Relaxed structures: W2MoGe2Si4

Films of W2MoGe2Si4 were cut with (010) or (110) faces. Each has the bulk's composition, and bare surfaces. Indices refer to the conventional cell of the ordered crystal (Imm2). The in-plane lattice was held at the bulk's, and all atoms relaxed.

The (110) surface of W2MoGe2Si4 (Imm2), 9.3 Å film, relaxed in PBE:
27
Lattice="6.5337 0 0 -1.6295 6.3273 0 0 0 21.28" pbc="T T F"
Ge 4.758 4.686 6.356
Si 1.564 0.571 6.576
W 3.225 2.539 6.714
Si 2.431 4.788 7.546
Mo 5.764 0.656 7.639
Si 0.845 2.74 7.599
Si 4.95 2.958 8.491
Ge 3.283 0.82 8.579
W 0.042 5.025 8.555
Si 0.781 1.08 9.59
Ge 4.078 5.27 9.567
W 2.426 3.179 9.672
Mo 4.936 1.305 10.64
Si 0.002 3.37 10.64
Si 1.603 5.436 10.64
W -0.787 5.669 11.608
Ge 2.456 1.464 11.713
Si 4.124 3.553 11.69
W 1.595 3.821 12.725
Ge 3.248 5.911 12.702
Si -0.001 1.731 12.789
Mo 4.1 1.945 13.641
Si -0.818 4.028 13.681
Si 0.769 6.075 13.734
W -1.606 6.283 14.566
Si 3.436 4.184 14.704
Ge 1.72 1.976 14.924
